Relaxed structures from a DFT study of Se on O's site in ZrO2 (P42/nmc)

They can include metastable forms and reference structures, such as a clean host or a free molecule. Learned potentials proposed many of the starting structures, and made any amorphous part.

A periodic cell (O39SeZr20), relaxed in r2SCAN:
60
Lattice="3.6008 7.2017 -5.2272 3.6008 7.2017 5.2272 7.2017 -3.6008 -5.2272" pbc="T T T"
O 9.931 2.586 -8.116
O 8.23 4.537 -7.668
Zr 6.442 4.524 -6.621
Zr 9.98 4.449 -6.52
O 9.814 6.263 -5.604
O 13.128 9.861 -5.65
O 9.879 2.644 -5.542
O 6.279 2.747 -5.503
O 6.302 6.239 -5.411
O 8.107 4.48 -5.054
O 8.038 0.889 -4.988
O 8.089 8.068 -5.028
O 4.376 4.437 -4.874
O 11.541 8.04 -4.907
Zr 8.046 2.743 -3.967
Zr 8.073 6.284 -3.997
Zr 8.189 9.833 -3.985
Zr 11.748 9.882 -3.988
Zr 11.717 6.254 -3.925
Zr 4.48 2.622 -3.834
Zr 8.345 -0.619 -3.659
Zr 4.623 6.008 -3.703
O 6.367 -0.683 -2.992
O 9.867 2.806 -2.999
O 9.856 6.13 -3.032
O 6.293 2.548 -2.913
O 9.927 9.991 -2.872
O 2.676 2.69 -2.783
O 6.342 6.32 -2.737
O 6.515 10.031 -2.715
O 7.92 4.428 -2.473
O 4.482 0.929 -2.366
O 8.126 8.114 -2.447
O 8.195 0.953 -2.286
O 11.643 8.035 -2.337
O 4.524 4.421 -2.244
O 4.586 8.281 -2.215
O 8.156 11.961 -2.205
Zr 9.762 4.48 -1.583
Zr 2.714 0.862 -1.333
Zr 6.316 0.873 -1.341
Zr 2.618 4.454 -1.286
Zr 6.373 8.122 -1.256
Zr 9.855 8.152 -1.308
Zr 6.398 11.697 -1.207
Zr 6.303 4.535 -1.147
O 9.451 6.339 -0.551
O 6.246 2.666 -0.271
O 6.263 6.358 -0.186
O 6.212 9.895 -0.166
O 2.759 2.726 -0.146
O 8.048 8.169 0.243
Se 0.563 0.931 0.338
O 7.939 4.491 0.254
O 4.421 8.077 0.283
O 4.573 4.506 0.368
Zr 8.198 6.297 1.245
Zr 4.563 6.312 1.37
O 6.399 6.329 2.395
O 4.528 8.067 2.817

A periodic cell (O39SeZr20, charge +4), relaxed in r2SCAN:
60
Lattice="3.6008 7.2017 -5.2272 3.6008 7.2017 5.2272 7.2017 -3.6008 -5.2272" pbc="T T T"
O 9.511 2.666 -7.769
O 7.996 4.65 -7.707
Zr 6.274 4.337 -6.57
Zr 9.865 4.518 -6.476
O 6.563 6.331 -5.777
O 6.16 2.601 -5.556
O 9.875 6.352 -5.39
O 6.472 -0.979 -5.305
O 9.954 2.721 -5.307
O 8.175 8.188 -5.198
O 13.471 9.995 -5.2
O 8.081 4.457 -5.083
O 4.52 4.541 -5.006
O 11.715 8.186 -5.009
O 8.047 1.027 -4.944
Se 5.423 7.359 -4.872
Zr 4.553 2.604 -4.121
Zr 8.2 6.267 -3.954
Zr 11.707 6.418 -4.015
Zr 8.055 9.845 -3.975
Zr 11.561 10.064 -3.988
Zr 8.121 -0.661 -3.803
Zr 8.184 2.821 -3.832
Zr 4.024 5.931 -3.502
O 6.18 6.281 -3.227
O 2.682 2.483 -3.043
O 6.325 2.875 -2.956
O 6.314 9.801 -2.873
O 9.855 9.866 -2.855
O 9.989 6.062 -2.815
O 6.383 -0.9 -2.7
O 9.957 2.884 -2.704
O 4.806 0.987 -2.632
O 8.018 4.623 -2.455
O 4.368 7.917 -2.483
O 8.114 7.927 -2.516
O 8.209 0.95 -2.399
O 8.138 11.817 -2.411
O 4.288 4.336 -2.307
O 11.647 7.863 -2.333
Zr 3.061 1.116 -1.631
Zr 6.208 4.438 -1.39
Zr 9.865 7.976 -1.352
Zr 6.266 8.119 -1.368
Zr 6.41 0.901 -1.268
Zr 9.718 4.524 -1.281
Zr 6.428 11.85 -1.241
Zr 2.498 4.545 -1.106
O 5.965 6.277 -0.551
O 6.331 9.963 -0.35
O 6.365 2.735 -0.275
O 2.581 2.726 -0.24
O 8.014 4.619 0.117
O 8.012 7.97 0.051
O 4.475 4.418 0.248
O 4.455 8.175 0.259
Zr 4.554 6.246 1.176
Zr 8.227 6.331 1.353
O 6.33 6.725 2.094
O 4.622 7.884 3.925

A periodic cell (O39SeZr20, charge -2), relaxed in r2SCAN:
60
Lattice="3.6008 7.2017 -5.2272 3.6008 7.2017 5.2272 7.2017 -3.6008 -5.2272" pbc="T T T"
O 9.882 2.577 -8.112
O 8.304 4.595 -7.697
Zr 6.516 4.553 -6.657
Zr 9.986 4.354 -6.479
O 10.205 6.241 -5.816
O 9.809 2.54 -5.547
O 6.292 2.855 -5.459
O 6.206 6.133 -5.267
O 8.289 7.89 -5.167
O 7.992 0.815 -5.062
O 8.204 4.542 -5.1
O 11.693 8.046 -4.954
Se 7.598 -2.642 -4.949
O 4.157 4.5 -4.679
Zr 8.052 2.721 -3.986
Zr 11.655 6.189 -4.027
Zr 8.163 9.651 -4.04
Zr 11.704 9.877 -4.04
Zr 7.885 6.297 -3.882
Zr 4.42 2.661 -3.775
Zr 8.491 -0.716 -3.68
Zr 4.637 6.139 -3.635
O 6.41 -0.54 -3.174
O 9.795 6.008 -3.227
O 9.88 2.882 -3.079
O 6.278 2.472 -2.962
O 2.61 2.741 -2.781
O 9.885 10.041 -2.828
O 6.654 10.124 -2.61
O 7.831 4.358 -2.5
O 6.311 6.211 -2.499
O 8.185 8.044 -2.5
O 4.429 0.966 -2.375
O 8.278 0.971 -2.396
O 11.515 8.04 -2.435
O 4.584 8.254 -2.261
O 4.487 4.428 -2.131
O 8.159 12.166 -1.972
Zr 9.721 4.5 -1.698
Zr 6.343 0.851 -1.462
Zr 2.479 4.427 -1.4
Zr 6.405 8.13 -1.319
Zr 2.697 0.827 -1.155
Zr 9.849 8.243 -1.238
Zr 6.366 11.701 -1.114
Zr 6.244 4.576 -1.016
O 9.338 6.366 -0.702
O 9.396 2.734 -0.515
O 6.289 2.607 -0.267
O 6.19 9.818 -0.152
O 2.861 2.78 -0.15
O 6.311 6.435 -0.064
O 8.11 8.247 0.2
O 7.881 4.524 0.296
O 4.388 7.958 0.269
O 4.753 4.474 0.572
Zr 8.217 6.353 1.219
Zr 4.635 6.295 1.487
O 6.466 6.33 2.51
O 4.562 8.096 2.812

A periodic cell (O39SeZr20, charge -4), relaxed in r2SCAN:
60
Lattice="3.6008 7.2017 -5.2272 3.6008 7.2017 5.2272 7.2017 -3.6008 -5.2272" pbc="T T T"
O 9.702 2.644 -8.07
O 7.958 4.435 -7.651
Zr 9.741 4.425 -6.564
Zr 6.22 4.42 -6.5
O 6.502 6.247 -5.679
O 6.243 2.597 -5.52
O 10.03 2.646 -5.481
O 9.972 6.096 -5.401
O 13.584 9.889 -5.447
O 8.154 0.876 -5.035
O 8.076 4.397 -5.039
O 8.187 7.958 -5.044
O 4.586 4.466 -4.903
O 11.72 8.032 -4.915
Zr 8.084 9.749 -4.066
Zr 4.5 2.594 -3.977
Zr 11.535 9.835 -3.951
Zr 8.036 2.644 -3.871
Zr 8.04 6.185 -3.95
Zr 11.694 6.2 -3.919
Zr 4.324 6.121 -3.772
Zr 8.071 -0.37 -3.365
O 9.923 3.005 -2.973
O 6.21 3.124 -2.996
O 6.244 6.258 -3.016
O 2.709 2.787 -2.913
O 9.892 6.283 -2.91
O 9.784 9.889 -2.866
O 6.159 -1.075 -2.796
O 6.435 9.95 -2.797
O 4.656 1.078 -2.457
O 8.046 8.014 -2.453
O 8.077 4.627 -2.353
O 11.586 8.066 -2.36
O 4.402 4.712 -2.172
O 8.093 12.033 -2.232
O 8.097 1.638 -2.075
O 4.414 7.904 -2.147
Zr 2.875 0.865 -1.468
Zr 9.89 4.427 -1.386
Zr 9.774 7.998 -1.361
Zr 6.418 0.701 -1.309
Zr 6.264 4.422 -1.306
Zr 2.549 4.483 -1.318
Zr 6.244 8.089 -1.307
Zr 6.221 11.64 -1.303
O 3.185 2.771 -0.467
O 6.437 6.266 -0.401
O 9.606 6.277 -0.371
O 6.283 2.603 -0.269
O 6.384 9.87 -0.216
O 8.057 4.373 0.218
O 8.06 8.067 0.197
O 4.734 8.056 0.327
Se 1.075 1.208 0.397
O 4.798 4.488 0.456
Zr 8.108 6.196 1.178
Zr 4.506 6.281 1.328
O 6.386 6.51 2.212
O 4.564 8.165 2.856

A periodic cell (O39SeZr20, charge -3, atomic moments summing to 0.8 μB), relaxed in r2SCAN:
60
Lattice="3.6008 7.2017 -5.2272 3.6008 7.2017 5.2272 7.2017 -3.6008 -5.2272" pbc="T T T"
O 9.723 2.64 -8.068
O 7.97 4.401 -7.649
Zr 9.755 4.427 -6.552
Zr 6.233 4.434 -6.515
Zr 10.027 7.891 -6.476
O 6.511 6.25 -5.668
O 6.28 2.606 -5.528
O 10.014 2.654 -5.489
O 13.544 9.892 -5.457
O 9.934 6.102 -5.37
O 8.08 4.424 -5.04
O 8.201 7.979 -5.036
O 8.198 0.872 -4.926
O 4.55 4.462 -4.918
O 11.73 8.034 -4.901
Zr 8.081 9.783 -4.069
Zr 4.497 2.6 -3.954
Zr 8.026 6.213 -3.951
Zr 8.051 2.698 -3.918
Zr 11.675 6.196 -3.907
Zr 11.55 9.862 -3.944
Zr 4.323 6.11 -3.779
Zr 8.019 -0.465 -3.32
O 9.918 2.969 -2.986
O 6.244 3.091 -3.016
O 6.226 6.249 -2.989
O 2.697 2.745 -2.915
O 9.88 6.296 -2.894
O 9.785 9.873 -2.884
O 6.106 -1.065 -2.765
O 6.419 10.056 -2.821
O 8.01 8.041 -2.452
O 4.686 1.076 -2.443
O 8.081 4.619 -2.369
O 11.593 8.058 -2.315
O 8.141 1.537 -2.195
O 4.399 4.656 -2.206
O 4.414 7.979 -2.188
O 8.092 12.013 -2.229
Zr 2.888 0.875 -1.483
Zr 9.889 4.439 -1.4
Zr 9.75 8.009 -1.369
Zr 6.265 4.433 -1.323
Zr 2.555 4.477 -1.295
Zr 6.229 8.086 -1.301
Zr 6.243 11.625 -1.237
O 3.192 2.761 -0.478
O 6.417 6.283 -0.389
O 9.632 6.282 -0.36
O 6.317 2.612 -0.295
O 6.415 9.852 -0.21
O 8.046 4.393 0.209
O 8.086 8.073 0.207
O 4.686 8.063 0.299
Se 1.09 1.183 0.368
O 4.786 4.502 0.43
Zr 8.099 6.204 1.161
Zr 4.513 6.293 1.334
O 6.392 6.492 2.225
O 4.553 8.141 2.833

A periodic cell (O39SeZr20, charge -1, atomic moments summing to 0.7 μB), relaxed in r2SCAN:
60
Lattice="3.6008 7.2017 -5.2272 3.6008 7.2017 5.2272 7.2017 -3.6008 -5.2272" pbc="T T T"
O 9.877 2.572 -8.106
O 8.293 4.592 -7.692
Zr 6.504 4.564 -6.639
Zr 9.999 4.372 -6.496
O 10.126 6.238 -5.749
O 9.867 2.564 -5.542
O 6.276 2.836 -5.464
O 6.234 6.191 -5.298
O 8.189 4.521 -5.092
O 8.21 7.943 -5.096
O 7.998 0.859 -5.045
O 11.661 8.05 -4.951
Se 7.673 -2.631 -4.924
O 4.209 4.464 -4.73
Zr 8.044 2.733 -3.978
Zr 11.66 6.217 -4.007
Zr 8.188 9.713 -4.019
Zr 11.714 9.88 -4.032
Zr 7.933 6.274 -3.899
Zr 4.443 2.646 -3.781
Zr 8.437 -0.663 -3.676
Zr 4.597 6.082 -3.665
O 9.808 6.02 -3.183
O 6.398 -0.554 -3.125
O 9.873 2.865 -3.06
O 6.28 2.526 -2.925
O 2.625 2.698 -2.77
O 9.903 10.027 -2.83
O 6.611 10.117 -2.663
O 6.296 6.252 -2.593
O 7.859 4.389 -2.493
O 8.115 8.067 -2.482
O 4.458 0.965 -2.354
O 8.246 0.989 -2.363
O 11.532 8.006 -2.408
O 4.598 8.275 -2.261
O 4.479 4.424 -2.156
O 8.167 12.129 -2.024
Zr 9.735 4.488 -1.651
Zr 6.341 0.851 -1.414
Zr 2.495 4.425 -1.362
Zr 2.696 0.854 -1.289
Zr 9.823 8.23 -1.264
Zr 6.353 8.106 -1.223
Zr 6.262 4.54 -1.082
Zr 6.376 11.697 -1.145
O 9.369 6.362 -0.671
O 9.463 2.713 -0.476
O 6.284 2.617 -0.261
O 6.191 9.846 -0.157
O 2.838 2.75 -0.142
O 6.316 6.378 -0.107
O 8.085 8.219 0.229
O 7.91 4.501 0.264
O 4.461 7.984 0.251
O 4.726 4.472 0.522
Zr 8.226 6.314 1.212
Zr 4.607 6.28 1.447
O 6.453 6.342 2.464
O 4.543 8.077 2.8

A periodic cell (O39SeZr20, charge +1, atomic moments summing to 0.8 μB), relaxed in r2SCAN:
60
Lattice="3.6008 7.2017 -5.2272 3.6008 7.2017 5.2272 7.2017 -3.6008 -5.2272" pbc="T T T"
O 9.806 2.58 -7.961
O 8.171 4.538 -7.681
Zr 6.402 4.493 -6.591
Zr 9.937 4.483 -6.488
O 6.522 6.265 -5.615
O 6.297 2.712 -5.491
O 9.94 6.316 -5.544
O 9.939 2.669 -5.44
O 13.532 9.975 -5.389
O 8.142 8.123 -5.073
O 8.165 4.477 -5.039
O 8.08 0.934 -4.93
O 4.492 4.464 -4.911
O 11.729 8.146 -4.909
Zr 8.02 6.324 -4.018
Zr 11.695 9.954 -3.952
Zr 4.518 2.628 -3.912
Zr 8.075 2.775 -3.926
Zr 11.731 6.299 -3.933
Zr 8.132 9.838 -3.949
Zr 8.252 -0.584 -3.621
Zr 4.403 5.998 -3.628
O 9.848 6.201 -3.009
O 6.36 -0.814 -2.924
O 6.299 2.684 -2.865
O 9.872 2.758 -2.862
O 6.267 6.246 -2.882
O 9.908 9.913 -2.861
O 2.731 2.659 -2.829
O 6.433 10.024 -2.708
O 4.597 0.901 -2.467
O 7.984 4.487 -2.475
O 8.06 8.072 -2.458
O 11.639 7.933 -2.285
O 4.514 8.114 -2.269
O 8.166 11.894 -2.267
O 8.17 0.996 -2.241
O 4.453 4.417 -2.235
Zr 2.799 0.811 -1.55
Zr 9.803 4.581 -1.595
Zr 6.309 0.913 -1.286
Zr 6.3 4.489 -1.258
Zr 6.29 8.115 -1.259
Zr 9.82 8.131 -1.346
Zr 2.591 4.441 -1.21
Zr 6.417 11.758 -1.195
O 9.608 6.337 -0.45
O 6.246 6.291 -0.287
O 6.297 2.692 -0.228
O 6.261 9.927 -0.195
O 2.639 2.633 -0.132
Se 0.852 0.916 0.233
O 8.029 4.477 0.171
O 4.493 8.102 0.241
O 8.034 8.135 0.198
O 4.47 4.448 0.329
Zr 8.195 6.28 1.213
Zr 4.492 6.301 1.299
O 6.368 6.372 2.259
O 4.513 8.099 2.735

A periodic cell (O39SeZr20, charge +3, atomic moments summing to 0.8 μB), relaxed in r2SCAN:
60
Lattice="3.6008 7.2017 -5.2272 3.6008 7.2017 5.2272 7.2017 -3.6008 -5.2272" pbc="T T T"
O 9.653 2.561 -7.884
O 8.087 4.548 -7.724
Zr 6.326 4.454 -6.576
Zr 9.889 4.497 -6.489
O 6.684 6.262 -5.727
O 6.104 2.658 -5.615
O 10.005 2.686 -5.382
O 9.927 6.32 -5.442
O 13.53 9.991 -5.288
O 8.155 4.421 -5.089
O 4.513 4.514 -5.057
O 8.189 8.17 -5.118
O 8.07 1.123 -5.012
O 11.752 8.152 -4.975
Se 4.807 8.074 -4.79
Zr 4.529 2.597 -4.054
Zr 8.019 6.275 -4.019
Zr 11.692 6.382 -3.95
Zr 11.624 10.022 -4
Zr 8.028 9.872 -3.918
Zr 8.041 -0.439 -3.808
Zr 8.228 2.853 -3.824
Zr 4.223 5.905 -3.612
O 6.194 6.022 -3.057
O 2.664 2.349 -2.986
O 6.321 2.844 -3.002
O 9.893 6.117 -2.862
O 9.88 9.805 -2.92
O 6.394 -0.931 -2.757
O 10.037 2.923 -2.757
O 6.246 9.949 -2.839
O 4.798 0.926 -2.573
O 8.033 4.534 -2.461
O 7.988 7.984 -2.506
O 8.15 11.754 -2.455
O 4.293 4.273 -2.368
O 4.451 7.827 -2.354
O 8.187 1.088 -2.348
O 11.642 7.835 -2.314
Zr 3.095 0.881 -1.511
Zr 6.203 4.46 -1.428
Zr 9.794 8.075 -1.412
Zr 9.668 4.585 -1.321
Zr 6.232 8.119 -1.281
Zr 6.44 11.788 -1.265
Zr 6.408 0.91 -1.216
Zr 2.533 4.519 -1.2
O 6.096 6.253 -0.421
O 6.411 2.729 -0.305
O 6.314 9.957 -0.304
O 2.648 2.661 -0.225
O 9.965 6.365 -0.155
O 8.068 4.591 0.122
O 7.994 8.006 0.105
O 4.473 4.388 0.187
O 4.501 8.132 0.334
Zr 4.56 6.2 1.159
Zr 8.21 6.312 1.312
O 6.33 6.552 2.199
O 4.575 8.075 3.87

A periodic cell (O39SeZr20, charge +6), relaxed in r2SCAN:
60
Lattice="3.6008 7.2017 -5.2272 3.6008 7.2017 5.2272 7.2017 -3.6008 -5.2272" pbc="T T T"
O 9.885 3.112 -8.373
O 7.931 4.479 -7.608
Zr 9.91 4.516 -6.475
Zr 6.24 4.553 -6.472
O 9.851 2.654 -5.625
O 10.129 6.399 -5.634
O 6.299 2.714 -5.369
O 6.188 6.433 -5.309
O 8.192 8.186 -5.059
O 8.058 0.915 -4.993
O 4.446 4.43 -4.993
O 8.155 4.61 -5.033
O 11.923 8.27 -5.018
Se 6.57 -2.673 -4.415
Zr 4.513 2.571 -3.971
Zr 7.983 2.782 -3.993
Zr 11.804 6.287 -4.023
Zr 8.032 6.415 -3.95
Zr 4.65 6.091 -3.824
Zr 8.078 9.878 -3.81
Zr 8.262 -0.67 -3.708
Zr 11.482 9.819 -3.7
O 6.246 -1.265 -3.114
O 9.853 2.692 -2.984
O 9.895 6.34 -3.024
O 2.819 2.688 -2.711
O 6.19 2.717 -2.72
O 6.336 6.234 -2.722
O 9.774 9.793 -2.638
O 6.38 10.032 -2.642
O 7.979 4.45 -2.475
O 4.636 8.144 -2.467
O 4.592 0.728 -2.418
O 8.063 0.898 -2.385
O 4.37 4.674 -2.367
O 8.048 8.034 -2.399
O 11.735 8.146 -2.402
O 8.129 11.77 -2.406
Zr 9.897 4.532 -1.918
Zr 2.79 0.898 -1.431
Zr 6.158 4.491 -1.387
Zr 6.281 8.027 -1.274
Zr 9.877 8.071 -1.284
Zr 6.367 11.704 -1.263
Zr 6.365 1.094 -1.16
Zr 2.598 4.298 -1.149
O 10.507 3.072 -0.45
O 10.313 6.019 -0.448
O 6.334 6.152 -0.096
O 6.321 9.824 -0.14
O 2.445 2.474 -0.032
O 6.426 2.858 -0.026
O 4.474 8.026 0.138
O 4.343 4.365 0.196
O 8.231 7.965 0.203
O 8.498 4.463 0.316
Zr 4.446 6.207 1.218
Zr 7.855 6.317 1.438
O 6.189 6.353 2.512
O 4.594 8.201 2.646

A periodic cell (O39SeZr20, charge +5, atomic moments summing to 0.8 μB), relaxed in r2SCAN:
60
Lattice="3.6008 7.2017 -5.2272 3.6008 7.2017 5.2272 7.2017 -3.6008 -5.2272" pbc="T T T"
O 9.916 3.061 -8.344
O 7.979 4.487 -7.628
Zr 6.259 4.534 -6.496
Zr 9.932 4.53 -6.458
O 9.889 2.669 -5.613
O 10.067 6.402 -5.588
O 6.315 2.694 -5.408
O 6.17 6.406 -5.337
O 8.133 4.598 -5.063
O 8.121 8.142 -5.075
O 8.105 0.936 -4.986
O 4.477 4.398 -4.968
O 11.927 8.257 -4.998
Se 6.631 -2.697 -4.348
Zr 4.537 2.548 -3.959
Zr 7.999 2.79 -4.004
Zr 11.813 6.31 -3.975
Zr 8.053 6.389 -3.958
Zr 4.668 6.047 -3.807
Zr 8.081 9.853 -3.847
Zr 11.477 9.875 -3.792
Zr 8.27 -0.666 -3.736
O 6.285 -1.203 -3.082
O 9.837 2.715 -2.963
O 9.903 6.336 -2.993
O 6.24 2.719 -2.759
O 2.82 2.687 -2.732
O 6.362 6.264 -2.733
O 9.797 9.834 -2.696
O 6.391 10.02 -2.666
O 7.998 4.488 -2.535
O 4.593 0.744 -2.439
O 8.08 0.878 -2.366
O 8.08 8.053 -2.403
O 4.617 8.158 -2.365
O 11.754 8.171 -2.393
O 8.12 11.792 -2.367
O 4.432 4.648 -2.318
Zr 9.877 4.533 -1.838
Zr 2.805 0.876 -1.425
Zr 6.279 4.496 -1.317
Zr 6.301 8.056 -1.271
Zr 9.911 8.069 -1.303
Zr 6.328 1.03 -1.223
Zr 2.644 4.323 -1.17
Zr 6.366 11.696 -1.248
O 10.452 3.008 -0.42
O 10.299 6.077 -0.428
O 2.471 2.495 -0.067
O 6.307 2.733 -0.081
O 6.237 6.246 -0.131
O 6.326 9.835 -0.138
O 8.072 4.469 0.152
O 8.233 7.958 0.194
O 4.437 8.083 0.224
O 4.356 4.386 0.252
Zr 4.435 6.235 1.242
Zr 7.869 6.255 1.358
O 6.221 6.341 2.468
O 4.58 8.192 2.746

A periodic cell (O39SeZr20, charge +6), relaxed in r2SCAN:
60
Lattice="3.6008 7.2017 -5.2272 3.6008 7.2017 5.2272 7.2017 -3.6008 -5.2272" pbc="T T T"
O 9.924 2.514 -7.874
O 8.134 4.56 -7.817
Zr 6.29 4.592 -6.492
Zr 9.873 4.373 -6.366
O 9.972 6.284 -5.606
O 13.531 9.993 -5.382
O 7.591 -2.097 -5.3
O 9.807 2.614 -5.325
O 6.298 2.745 -5.347
O 6.147 6.469 -5.28
O 7.983 0.816 -5.108
O 8.079 4.555 -5.119
O 4.487 4.462 -5.025
O 11.754 8.057 -5.022
O 8.285 8.166 -5.027
Se 6.315 -2.509 -4.182
Zr 7.978 2.684 -3.955
Zr 11.738 6.194 -3.984
Zr 4.5 2.649 -3.901
Zr 8.092 6.372 -3.934
Zr 8.17 9.909 -3.861
Zr 8.44 -0.691 -3.78
Zr 4.572 6.074 -3.746
Zr 11.708 9.639 -3.726
O 6.308 -0.886 -3.454
O 9.872 6.189 -2.85
O 9.875 2.606 -2.828
O 6.252 2.588 -2.71
O 2.721 2.704 -2.733
O 6.322 6.282 -2.692
O 9.928 9.876 -2.656
O 8 4.387 -2.553
O 4.487 8.167 -2.611
O 6.471 9.914 -2.627
O 4.494 0.814 -2.399
O 8.126 0.84 -2.401
O 4.555 4.448 -2.431
O 8.112 8.047 -2.444
O 11.644 8.012 -2.443
O 8.135 11.712 -2.411
Zr 9.892 4.342 -1.775
Zr 2.728 0.937 -1.346
Zr 2.665 4.424 -1.271
Zr 6.284 4.494 -1.338
Zr 6.306 8.081 -1.316
Zr 9.861 8.259 -1.325
Zr 6.387 1.041 -1.167
Zr 6.361 11.679 -1.22
O 6.592 2.863 -0.051
O 8.638 5.113 -0.088
O 6.296 6.228 -0.07
O 6.297 9.818 -0.11
O 2.716 2.603 -0.039
O 4.466 4.417 0.15
O 4.46 7.99 0.088
O 8.181 8.061 0.137
Zr 4.466 6.177 1.272
Zr 7.782 6.486 1.419
O 6.19 6.294 2.589
O 4.568 8.074 2.668

A periodic cell (O39SeZr20, charge +4), relaxed in r2SCAN:
60
Lattice="3.6008 7.2017 -5.2272 3.6008 7.2017 5.2272 7.2017 -3.6008 -5.2272" pbc="T T T"
O 9.875 2.603 -8.017
O 8.137 4.605 -7.611
Zr 6.323 4.6 -6.528
Zr 9.932 4.431 -6.432
O 10.166 6.332 -5.685
O 9.885 2.648 -5.468
O 6.324 2.734 -5.468
O 13.866 10.183 -5.49
O 6.101 6.413 -5.346
O 8.124 4.588 -5.062
O 8.134 8.024 -5.086
O 8.058 0.907 -5.026
O 4.481 4.409 -4.946
O 11.928 8.227 -4.939
Se 6.759 -2.189 -4.292
Zr 7.997 2.773 -4.012
Zr 11.751 6.315 -3.978
Zr 8.206 9.774 -3.968
Zr 4.498 2.59 -3.906
Zr 7.967 6.33 -3.895
Zr 4.524 6.039 -3.76
Zr 11.673 9.931 -3.849
Zr 8.524 -0.54 -3.686
O 6.421 -0.741 -3.21
O 9.849 6.145 -3.077
O 9.854 2.704 -2.96
O 6.276 2.615 -2.846
O 2.76 2.671 -2.774
O 9.909 9.892 -2.773
O 6.265 6.3 -2.723
O 6.575 10.004 -2.627
O 4.552 0.799 -2.452
O 7.944 4.443 -2.518
O 4.513 8.199 -2.464
O 4.488 4.477 -2.353
O 8.124 8.025 -2.439
O 11.639 7.963 -2.367
O 8.216 0.958 -2.306
O 8.16 11.901 -2.301
Zr 9.84 4.408 -1.811
Zr 2.807 0.889 -1.4
Zr 6.338 0.933 -1.336
Zr 2.631 4.439 -1.314
Zr 6.306 8.095 -1.261
Zr 9.885 8.168 -1.313
Zr 6.276 4.446 -1.243
Zr 6.433 11.748 -1.165
O 9.699 6.045 -0.451
O 6.256 2.606 -0.199
O 6.257 6.285 -0.178
O 6.278 9.866 -0.158
O 2.603 2.564 -0.09
O 7.832 4.41 0.231
O 4.497 8.042 0.228
O 8.124 8.061 0.157
O 4.459 4.402 0.261
Zr 7.901 6.265 1.248
Zr 4.491 6.211 1.284
O 6.288 6.348 2.427
O 4.558 8.146 2.871

A periodic cell (O39SeZr20, charge +4), relaxed in r2SCAN:
60
Lattice="3.6008 7.2017 -5.2272 3.6008 7.2017 5.2272 7.2017 -3.6008 -5.2272" pbc="T T T"
O 9.914 2.716 -8.006
O 8.102 4.579 -7.715
Zr 9.901 4.516 -6.588
Zr 6.328 4.605 -6.576
Se 7.899 -1.105 -5.885
O 10.237 6.33 -5.728
O 9.873 2.693 -5.49
O 6.38 2.792 -5.509
O 6.184 6.369 -5.343
O 13.655 10.004 -5.344
O 8.177 4.604 -5.137
O 8.221 7.972 -5.142
O 8.074 0.858 -4.96
O 4.509 4.432 -4.973
O 11.777 8.226 -5.035
Zr 11.686 6.386 -4.086
Zr 8.057 2.78 -4.033
Zr 8.15 9.767 -4.028
Zr 4.433 2.616 -3.897
Zr 8.018 6.261 -3.877
Zr 11.732 9.937 -3.9
Zr 4.502 6.122 -3.829
Zr 8.322 -0.725 -3.418
O 6.346 -0.906 -3.052
O 9.928 5.961 -3.109
O 6.274 2.628 -2.907
O 9.894 2.867 -2.917
O 9.84 10.005 -2.851
O 2.641 2.533 -2.799
O 6.258 6.288 -2.748
O 7.868 4.438 -2.568
O 6.575 9.995 -2.631
O 4.63 0.843 -2.528
O 8.136 8.026 -2.533
O 4.589 8.174 -2.482
O 11.64 8.237 -2.488
O 4.415 4.471 -2.424
O 8.242 1.009 -2.346
O 8.146 11.986 -2.324
Zr 9.542 4.308 -1.477
Zr 2.997 0.788 -1.384
Zr 6.382 0.973 -1.371
Zr 9.821 8.339 -1.418
Zr 6.191 4.489 -1.29
Zr 2.626 4.551 -1.334
Zr 6.322 8.06 -1.227
Zr 6.457 11.735 -1.183
O 9.614 6.291 -0.614
O 6.236 2.693 -0.245
O 6.298 6.243 -0.198
O 6.27 9.918 -0.176
O 2.752 2.545 -0.119
O 8.053 4.445 0.09
O 8.105 8.133 0.112
O 4.425 4.447 0.201
O 4.585 8.052 0.297
Zr 4.489 6.199 1.244
Zr 8.116 6.286 1.228
O 6.314 6.454 2.372
O 4.455 8.065 3.735

A periodic cell (O39SeZr20, charge +2), relaxed in r2SCAN:
60
Lattice="3.6008 7.2017 -5.2272 3.6008 7.2017 5.2272 7.2017 -3.6008 -5.2272" pbc="T T T"
O 9.941 2.632 -8.053
O 8.223 4.65 -7.692
Zr 6.418 4.545 -6.617
Zr 9.954 4.488 -6.473
O 6.512 2.762 -5.609
O 10.024 6.337 -5.614
O 9.87 2.663 -5.503
O 13.433 9.83 -5.481
O 6.216 6.233 -5.349
O 8.178 4.599 -5.071
O 8.081 0.903 -5.043
O 4.519 4.276 -4.974
O 8.092 8.024 -5.026
O 11.6 8.176 -4.999
Zr 8.063 2.813 -4.014
Zr 11.604 6.392 -4.022
Zr 8.195 9.823 -3.986
Zr 8.002 6.289 -3.867
Zr 11.785 9.909 -3.922
Zr 4.347 2.562 -3.769
Zr 4.558 5.874 -3.815
Zr 8.417 -0.493 -3.633
O 6.413 -0.557 -3.057
O 6.269 2.533 -3.006
O 9.935 3.057 -2.958
O 9.861 6.037 -2.985
O 9.938 10.015 -2.918
O 2.533 2.491 -2.73
O 6.198 6.345 -2.723
O 6.551 10.008 -2.654
O 7.806 4.467 -2.509
O 8.124 8.067 -2.451
O 4.527 0.886 -2.389
O 11.641 8.058 -2.426
O 8.307 1.124 -2.339
O 4.423 4.336 -2.325
O 4.522 8.401 -2.274
O 8.159 11.936 -2.292
Zr 6.398 0.935 -1.416
Zr 9.523 4.478 -1.402
Zr 2.565 4.459 -1.262
Zr 9.87 8.163 -1.311
Zr 2.886 0.857 -1.223
Zr 6.19 4.542 -1.176
Zr 6.322 8.132 -1.245
Zr 6.463 11.673 -1.181
O 9.457 6.366 -0.491
O 6.154 2.69 -0.325
O 6.298 6.333 -0.173
O 2.755 2.721 -0.086
O 6.166 9.925 -0.124
O 7.984 4.444 0.173
O 8.043 8.218 0.188
O 4.502 4.514 0.296
O 4.473 8.081 0.382
Se 0.547 0.995 0.537
Zr 4.519 6.249 1.336
Zr 8.187 6.354 1.25
O 6.293 6.492 2.422
O 4.402 8.137 3.921
